Relaxed structures: Cs2HfBr5I

A uniaxial stress strained Cs2HfBr5I along [110]. Positive strain is tensile. Indices refer to the conventional cell of the ordered crystal (I4mm). On the cubic axes of the simpler crystal in which Br and I aren't told apart, [110] is of the type <100>. The atoms and the rest of the lattice relaxed, so that the only stress is the imposed one.

Cs2HfBr5I (I4mm), -2% uniaxial strain along [110], relaxed in r2SCAN:
{"group": "Fmm2", "cell": {"a": 10.941, "b": 11.234, "c": 11.21}, "sites": [["Br", "4a", 0, 0, 0.0138], ["Br", "8c", 0, 0.233, 0.25], ["Br", "8d", 0.2383, 0, 0.251], ["Cs", "8b", 0.25, 0.25, 0.4997], ["Hf", "4a", 0, 0, 0.2468], ["I", "4a", 0, 0, 0.5036]]}

Cs2HfBr5I (I4mm), -2% uniaxial strain along [110], relaxed in PBEsol:
{"group": "Fmm2", "cell": {"a": 10.74, "b": 11.03, "c": 11.007}, "sites": [["Br", "4a", 0, 0, 0.0109], ["Br", "8c", 0, 0.2359, 0.2501], ["Br", "8d", 0.2413, 0, 0.2515], ["Cs", "8b", 0.25, 0.25, 0.4994], ["Hf", "4a", 0, 0, 0.2467], ["I", "4a", 0, 0, 0.5061]]}

Cs2HfBr5I (I4mm), -1% uniaxial strain along [110], relaxed in r2SCAN:
{"group": "Fmm2", "cell": {"a": 11.053, "b": 11.198, "c": 11.166}, "sites": [["Br", "4a", 0, 0, 0.013], ["Br", "8c", 0, 0.2336, 0.2502], ["Br", "8d", 0.2362, 0, 0.2507], ["Cs", "8b", 0.25, 0.25, 0.4998], ["Hf", "4a", 0, 0, 0.2468], ["I", "4a", 0, 0, 0.5045]]}

Cs2HfBr5I (I4mm), -1% uniaxial strain along [110], relaxed in PBEsol:
{"group": "Fmm2", "cell": {"a": 10.85, "b": 10.993, "c": 10.964}, "sites": [["Br", "4a", 0, 0, 0.0101], ["Br", "8c", 0, 0.2365, 0.2504], ["Br", "8d", 0.2392, 0, 0.2511], ["Cs", "8b", 0.25, 0.25, 0.4995], ["Hf", "4a", 0, 0, 0.2467], ["I", "4a", 0, 0, 0.507]]}

Cs2HfBr5I (I4mm), +1% uniaxial strain along [110], relaxed in r2SCAN:
{"group": "Fmm2", "cell": {"a": 11.135, "b": 11.276, "c": 11.088}, "sites": [["Br", "4a", 0, 0, 0.0116], ["Br", "8c", 0, 0.2322, 0.2502], ["Br", "8d", 0.2347, 0, 0.2507], ["Cs", "8b", 0.25, 0.25, 0.4997], ["Hf", "4a", 0, 0, 0.2469], ["I", "4a", 0, 0, 0.5061]]}

Cs2HfBr5I (I4mm), +1% uniaxial strain along [110], relaxed in PBEsol:
{"group": "Fmm2", "cell": {"a": 10.93, "b": 11.069, "c": 10.89}, "sites": [["Br", "4a", 0, 0, 0.0087], ["Br", "8c", 0, 0.2351, 0.2503], ["Br", "8d", 0.2376, 0, 0.251], ["Cs", "8b", 0.25, 0.25, 0.4995], ["Hf", "4a", 0, 0, 0.2467], ["I", "4a", 0, 0, 0.5086]]}

Cs2HfBr5I (I4mm), +2% uniaxial strain along [110], relaxed in r2SCAN:
{"group": "Fmm2", "cell": {"a": 11.108, "b": 11.388, "c": 11.054}, "sites": [["Br", "4a", 0, 0, 0.011], ["Br", "8c", 0, 0.2302, 0.2499], ["Br", "8d", 0.2351, 0, 0.251], ["Cs", "8b", 0.25, 0.25, 0.4997], ["Hf", "4a", 0, 0, 0.2469], ["I", "4a", 0, 0, 0.5068]]}

Cs2HfBr5I (I4mm), +2% uniaxial strain along [110], relaxed in PBEsol:
{"group": "Fmm2", "cell": {"a": 10.904, "b": 11.178, "c": 10.858}, "sites": [["Br", "4a", 0, 0, 0.0081], ["Br", "8c", 0, 0.2331, 0.25], ["Br", "8d", 0.238, 0, 0.2513], ["Cs", "8b", 0.25, 0.25, 0.4995], ["Hf", "4a", 0, 0, 0.2467], ["I", "4a", 0, 0, 0.5092]]}

Cs2HfBr5I (I4mm), +2% uniaxial strain along [110], other dimensions held, relaxed in r2SCAN:
{"group": "Fmm2", "cell": {"a": 11.165, "b": 11.388, "c": 11.127}, "sites": [["Br", "4a", 0, 0, 0.0124], ["Br", "8c", 0, 0.2302, 0.2499], ["Br", "8d", 0.2341, 0, 0.2508], ["Cs", "8b", 0.25, 0.25, 0.4997], ["Hf", "4a", 0, 0, 0.2469], ["I", "4a", 0, 0, 0.5055]]}

Cs2HfBr5I (I4mm), +2% uniaxial strain along [110], other dimensions held, relaxed in PBEsol:
{"group": "Fmm2", "cell": {"a": 10.959, "b": 11.178, "c": 10.925}, "sites": [["Br", "4a", 0, 0, 0.0095], ["Br", "8c", 0, 0.233, 0.2501], ["Br", "8d", 0.237, 0, 0.2511], ["Cs", "8b", 0.25, 0.25, 0.4996], ["Hf", "4a", 0, 0, 0.2467], ["I", "4a", 0, 0, 0.508]]}
